Crystal record: Tl5Br3I2 (C2/m)

The starting structure is a calculated one from the Alexandria database (agm005592385).

We optimised the atoms and lattice with plane-wave r2SCAN in our DFT code, keeping the symmetry. We then ran the hybrid HSE06 (our DFT code) and r2SCAN+SOC (our DFT code) on the result. For comparison we relaxed it with PBEsol (our DFT code).

Computing times, on virtual CPUs of a shared AMD EPYC server
Method | k-points | One run
r2SCAN (our DFT code) | 6×6×6 | 70 s on 2 CPUs
PBEsol (our DFT code) | 6×6×6 | 94 s on 1 CPU
OFR2 (VASP) | 6×6×6 | not given
r2SCAN+SOC (our DFT code) | 6×6×6 | 66 s on 6 CPUs
HSE06 (our DFT code) | 3×3×3 | 41 s on 2 CPUs
sX-LDA (VASP) | 3×3×3 | not given
One run is the wall time to compute the 10-atom cell from scratch, at fixed geometry with those k-points, plus any analysis of its bands, orbitals and charges, which differs between methods.

The formation energy's elemental references include the Br2 molecule and the I2 molecule.

Property | Method and value
Band gap (eV) | r2SCAN gives 2.44, HSE06 gives 2.72, PBEsol gives 1.72, r2SCAN+SOC gives 2.17
Formation energy (eV/atom) | r2SCAN gives −0.972, PBEsol gives −0.816
Volume per atom (Å³) | r2SCAN gives 40.05, PBEsol gives 37.56
Bulk modulus (GPa) | PBEsol gives 17
Harmonic-mean electron mass (m_e) | r2SCAN gives 0.305, PBEsol gives 0.262
Mean electronic permittivity | r2SCAN gives 4.77, PBEsol gives 5.73
Shear modulus (GPa) | PBEsol gives 6
Debye temperature from elasticity (K) | PBEsol gives 94

In r2SCAN the gap is nearly direct; the valence edge is mainly I p, Tl s and Br p; the conduction edge is mainly Tl p.

At 0 K, r2SCAN finds a vibration that is very soft or unstable.

Monoclinic, C2/m (No. 12), with a = 17.252 Å, b = 4.717 Å, c = 12.221 Å, β = 126.3°
Br 2d (0, 1/2, 1/2), 4i (0.1171, 0, 0.8669)
I 4i (0.6554, 0, 0.2613)
Tl 2a (0, 0, 0), 4i (0.0937, 0, 0.4157), 4i (0.2899, 0, 0.1972)